Rh2AsBi (P21/c)

The starting structure is a calculated one from the Alexandria database (agm005749768).

r2SCAN: meta-GGA DFT (our DFT code), gave the structure
HSE06: hybrid DFT (our DFT code), at the r2SCAN geometry
PBEsol: plane-wave DFT (our DFT code), relaxed for itself
PET-OMat-S: machine-learned potential, relaxed for itself

Computing times, on virtual CPUs of a shared AMD EPYC server
Method | k-points | One run
r2SCAN (our DFT code) | 4×5×5 | 62 s on 2 CPUs
r2SCAN (VASP) | 4×5×5 | not given
PBEsol (our DFT code) | 4×5×5 | 81 s on 1 CPU
MVS (VASP) | 4×5×5 | not given
r2SCAN+SOC (our DFT code) | 4×5×5 | 84 s on 6 CPUs
HSE06 (our DFT code) | 4×5×5 | 76 s on 8 CPUs
PET-OMat-S | n/a | under 1 s on 1 CPU
One run is the wall time to compute the 16-atom cell from scratch, at fixed geometry with those k-points, plus any analysis of its bands, orbitals and charges, which differs between methods.

HSE06 tends to make a metal's bands too wide and its moments too large, so a GGA is often nearer to measurement. The density of states is a broadened average over interpolated bands, and can be 20% or more from the value at the Fermi level itself.

Property | r2SCAN | HSE06 | PBEsol | PET-OMat-S
Formation energy (eV/atom) | −0.372 | n/a | −0.358 | −0.328
Volume per atom (Å³) | 18.53 | n/a | 18.06 | 18.90
Bulk modulus (GPa) | n/a | n/a | 129 | 111
Density of states within 0.4 eV of E_F (states/eV per atom) | 0.52 | 0.42 | 0.54 | n/a
Shear modulus (GPa) | n/a | n/a | 40 | 37
Debye temperature from elasticity (K) | n/a | n/a | 241 | 234
Highest phonon at Γ (cm⁻¹) | n/a | n/a | 265 | 250

It has no band gap in r2SCAN, and the states at the Fermi level are mainly Rh d. It has none in HSE06 either.

At 0 K, PBEsol finds no imaginary vibration at the zone centre.

The crystal is monoclinic, P21/c (No. 14), with a = 7.765 Å, b = 6.552 Å, c = 5.889 Å, β = 98.2°. Its sites are As 4e (0.109, 0.058, 0.318); Rh 4e (0.096, 0.799, 0.006), 4e (0.290, 0.207, 0.066); Bi 4e (0.626, 0.082, 0.239).